Relaxed structures: BaAuSbTe3

One point defect at a time was put into BaAuSbTe3: Sb-on-Te antisite (next to 3 Au, 2 Ba and 1 Sb); Ba vacancy; Ba interstitial. The perfect cell has 24 atoms. Its lattice was held, and the atoms relaxed.

A neutral Sb-on-Te antisite (next to 3 Au, 2 Ba and 1 Sb) in BaAuSbTe3 (P21/m), 24-atom cell, relaxed in r2SCAN:
24
Lattice="0 -9.0199 0 9.2747 0 -0.0212 -2.1617 -4.5099 9.7014" pbc="T T T"
Te 7.955 -7.911 1.168
Te 7.955 -3.364 1.168
Sb 5.941 -1.127 1.317
Te 3.757 -7.866 1.593
Sb 5.853 -5.637 1.562
Te 3.757 -3.408 1.593
Ba 1.154 -1.127 2.309
Ba 1.104 -5.637 2.364
Au 7.438 -7.854 4.398
Au 7.438 -3.421 4.398
Te 5.983 -10.147 4.51
Sb 5.896 -5.637 4.493
Au -0.404 -10.147 5.235
Te 1.159 -7.887 5.163
Te 1.159 -3.388 5.163
Au -0.473 -5.637 5.287
Ba 5.993 -12.394 7.365
Ba 5.993 -7.901 7.365
Te 3.353 -10.147 7.986
Te 3.392 -5.637 8.085
Sb 1.285 -12.341 8.319
Sb 1.285 -7.954 8.319
Te -0.806 -10.147 8.527
Te -0.812 -5.637 8.476

A neutral Sb-on-Te antisite (next to 3 Au, 2 Ba and 1 Sb) in BaAuSbTe3 (P21/m), 24-atom cell, relaxed in PBEsol:
24
Lattice="0 -8.8994 0 9.0717 0 0.0075 -2.0848 -4.4497 9.5311" pbc="T T T"
Te 7.795 -7.802 1.142
Te 7.795 -3.323 1.142
Sb 5.745 -1.112 1.316
Sb 5.712 -5.562 1.502
Te 3.633 -7.773 1.626
Te 3.633 -3.351 1.626
Ba 1.044 -10.012 2.408
Ba 1.001 -5.562 2.434
Au 7.406 -7.75 4.09
Au 7.406 -3.375 4.09
Te 5.859 -10.012 4.414
Sb 5.779 -5.562 4.421
Te 1.118 -7.782 5.105
Te 1.118 -3.342 5.105
Au -0.516 -10.012 5.432
Au -0.599 -5.562 5.457
Ba 5.989 -12.233 7.149
Ba 5.989 -7.791 7.149
Te 3.385 -10.012 7.846
Te 3.394 -5.562 7.89
Sb 1.331 -12.196 8.18
Sb 1.331 -7.828 8.18
Te -0.756 -10.012 8.389
Te -0.747 -5.562 8.372

A neutral Ba vacancy in BaAuSbTe3 (P21/m), 24-atom cell, relaxed in r2SCAN:
23
Lattice="0 -9.0199 0 9.2747 0 -0.0212 -2.1617 -4.5099 9.7014" pbc="T T T"
Te 7.891 -7.903 1.171
Te 7.891 -3.372 1.171
Sb 5.832 -5.637 1.318
Sb 5.862 -1.127 1.257
Te 3.695 -7.875 1.6
Te 3.695 -3.4 1.6
Ba 1.049 -1.127 2.385
Au 7.64 -7.823 4.303
Au 7.64 -3.452 4.303
Te 6.088 -10.147 4.459
Te 5.999 -5.637 4.478
Au -0.072 -5.637 4.841
Te 1.14 -7.972 5.15
Te 1.14 -3.302 5.15
Au -0.61 -10.147 5.708
Ba 6.003 -12.399 7.326
Ba 6.003 -7.895 7.326
Te 3.36 -5.637 8.049
Te 3.365 -10.147 8.074
Sb 1.194 -12.423 8.409
Sb 1.194 -7.872 8.409
Te -0.838 -10.147 8.546
Te -0.849 -5.637 8.599

A neutral Ba vacancy in BaAuSbTe3 (P21/m), 24-atom cell, relaxed in PBEsol:
23
Lattice="0 -8.8994 0 9.0717 0 0.0075 -2.0848 -4.4497 9.5311" pbc="T T T"
Te 7.766 -7.787 1.172
Te 7.766 -3.337 1.172
Sb 5.713 -5.562 1.321
Sb 5.691 -1.112 1.251
Te 3.614 -7.783 1.657
Te 3.614 -3.341 1.657
Ba 1.03 -10.012 2.448
Au 7.52 -7.84 4.064
Au 7.52 -3.284 4.064
Te 5.902 -10.012 4.363
Te 5.948 -5.562 4.43
Au -0.245 -5.562 4.822
Te 1.145 -7.815 5.135
Te 1.145 -3.309 5.135
Au -0.549 -10.012 5.664
Ba 5.945 -7.786 7.151
Ba 5.945 -3.338 7.151
Te 3.333 -10.012 7.91
Te 3.32 -5.562 7.868
Sb 1.19 -12.258 8.264
Sb 1.19 -7.766 8.264
Te -0.838 -10.012 8.472
Te -0.848 -5.562 8.537

A neutral Ba interstitial in BaAuSbTe3 (P21/m), 24-atom cell, relaxed in r2SCAN:
{"group": "P-1", "cell": {"a": 9.02, "b": 9.275, "c": 10.915, "alpha": 101.54, "beta": 114.41, "gamma": 90.0}, "sites": [["Au", "2i", 0.0059, 0.9438, 0.3815], ["Au", "2i", 0.3064, 0.1071, 0.6099], ["Ba", "1h", 0.5, 0.5, 0.5], ["Ba", "2i", 0.2391, 0.8012, 0.7322], ["Ba", "2i", 0.2554, 0.1192, 0.2605], ["Sb", "2i", 0.1836, 0.6736, 0.1333], ["Sb", "2i", 0.2998, 0.3593, 0.8093], ["Te", "2i", 0.0209, 0.5798, 0.8354], ["Te", "2i", 0.0812, 0.1263, 0.8931], ["Te", "2i", 0.158, 0.3569, 0.5126], ["Te", "2i", 0.3394, 0.8275, 0.4648], ["Te", "2i", 0.4362, 0.4295, 0.1548], ["Te", "2i", 0.4488, 0.8714, 0.1173]]}

A neutral Ba interstitial in BaAuSbTe3 (P21/m), 24-atom cell, relaxed in PBEsol:
{"group": "P-1", "cell": {"a": 8.899, "b": 9.072, "c": 10.723, "alpha": 101.17, "beta": 114.52, "gamma": 90.0}, "sites": [["Au", "2i", 0.3014, 0.6108, 0.1092], ["Au", "2i", 0.3711, 0.4336, 0.8842], ["Ba", "1a", 0, 0, 0], ["Ba", "2i", 0.0056, 0.6197, 0.7607], ["Ba", "2i", 0.4906, 0.3, 0.2275], ["Sb", "2i", 0.0581, 0.8265, 0.3666], ["Sb", "2i", 0.4692, 0.1446, 0.681], ["Te", "2i", 0.1188, 0.3301, 0.9589], ["Te", "2i", 0.1856, 0.9226, 0.67], ["Te", "2i", 0.1908, 0.3768, 0.6036], ["Te", "2i", 0.2817, 0.0698, 0.3453], ["Te", "2i", 0.3388, 0.6243, 0.3867], ["Te", "2i", 0.3598, 0.8616, 0.0144]]}
